Relaxed structures: SeO2

In SeO2, one O atom in 16 (site 3 of 3) was replaced by H or Br. All runs used one cell of 24 atoms, in which the atoms and the lattice relaxed.

SeO2 (Pmc21), relaxed in r2SCAN+D3(BJ) (our DFT code):
{"group": "Pmc2_1", "cell": {"a": 5.088, "b": 4.497, "c": 7.425}, "sites": [["O", "2a", 0, 0.2623, 0.1981], ["O", "2b", 0.5, 0.3916, 0.9141], ["O", "4c", 0.2506, 0.1511, 0.5349], ["Se", "2a", 0, 0.1245, 0.9953], ["Se", "2b", 0.5, 0.254, 0.3731]]}

SeO2 (Pmc21), relaxed in LDA (SIESTA) (doubtful: it relaxed to a cell whose proportions differ from the given one's by over 8%):
{"group": "Pmc2_1", "cell": {"a": 5.093, "b": 4.482, "c": 6.712}, "sites": [["O", "2a", 0, 0.2951, 0.2069], ["O", "2b", 0.5, 0.3778, 0.9223], ["O", "4c", 0.2531, 0.1375, 0.5467], ["Se", "2a", 0, 0.1404, 0.9745], ["Se", "2b", 0.5, 0.2602, 0.3533]]}

H substituting for O (site 3 of 3) in SeO2 (Pmc21), 1 in 16, spin-polarized, relaxed in r2SCAN+D3(BJ) (our DFT code):
24
Lattice="-5.0516 4.4566 0.0982 5.1394 4.5546 -0.0811 0.0862 -4.5199 -7.4769" pbc="T T T"
Se 0.069 3.809 -7.454
O 4.02 0.774 -7.259
O -1.183 0.704 -7.194
O 1.406 0.729 -7.197
O 0.129 -1.162 -6.011
O 0.199 3.326 -5.874
Se 2.645 3.375 -4.738
Se -2.417 3.363 -4.598
O 2.659 1.777 -4.476
O -2.424 1.759 -4.341
Se 0.05 0.541 -3.754
Se 0.148 5.047 -3.741
O -1.169 -0.758 -3.491
O 1.389 -0.644 -3.471
O 1.446 3.825 -3.464
O -1.129 3.818 -3.399
O 0.029 1.143 -2.243
O 0.207 5.692 -2.248
Se -2.427 5.774 -0.995
Se 2.594 5.706 -0.928
O -2.559 2.747 -0.547
O 2.364 2.836 -0.512
Se 0.048 4.003 -0.029
H -3.946 4.726 -0.029

H substituting for O (site 3 of 3) in SeO2 (Pmc21), 1 in 16, spin-polarized, relaxed in rVV10 (our DFT code):
24
Lattice="-5.1353 4.4802 0.0996 5.2472 4.6052 -0.1134 0.1001 -4.5314 -7.5145" pbc="T T T"
O 4.135 0.83 -7.309
O -1.209 0.725 -7.22
O 1.456 0.782 -7.231
O 0.169 -1.163 -6.031
O 0.296 3.388 -5.923
Se 2.705 3.401 -4.815
Se -2.463 3.383 -4.663
O 2.723 1.773 -4.536
O -2.48 1.743 -4.411
Se 0.042 0.569 -3.778
Se 0.16 5.105 -3.78
O -1.172 -0.782 -3.5
O 1.437 -0.619 -3.472
O 1.511 3.881 -3.481
O -1.121 3.816 -3.439
O 0.02 1.182 -2.233
O 0.211 5.747 -2.246
Se -2.474 5.823 -1.032
Se 2.654 5.77 -0.973
O -2.605 2.794 -0.558
O 2.412 2.905 -0.555
H -3.987 4.783 -0.068
Se 0.066 4.026 -0.045
Se 0.037 8.4 -0.026

H substituting for O (site 3 of 3) in SeO2 (Pmc21), 1 in 16, spin-polarized, relaxed in LDA (SIESTA) (doubtful: it relaxed to a cell whose proportions differ from the given one's by over 8%):
24
Lattice="-4.9531 4.2201 0.1008 5.2551 4.5574 -0.0718 -0.0155 -4.4107 -6.8942" pbc="T T T"
O 1.414 0.762 -6.577
O -1.218 0.569 -6.523
O 4.055 0.604 -6.539
O 0.237 -1.244 -5.41
O 0.644 3.12 -5.382
Se 2.696 3.329 -4.522
Se -2.543 3.246 -4.337
O 2.866 1.688 -4.164
O -2.543 1.596 -3.891
Se 0.157 4.947 -3.567
Se -0.187 0.688 -3.479
O -1.051 3.595 -3.173
O -1.203 -0.754 -3.11
O 1.54 3.733 -3.108
O 1.355 -0.32 -3.032
O 0.214 5.59 -1.985
O -0.235 1.289 -1.867
Se -2.276 5.571 -1.021
Se 2.826 5.559 -0.957
O -2.452 2.642 -0.449
O 2.399 2.908 -0.424
H -3.646 4.642 -0.282
Se 0.422 8.01 -0.153
Se 0.257 3.823 -0.119
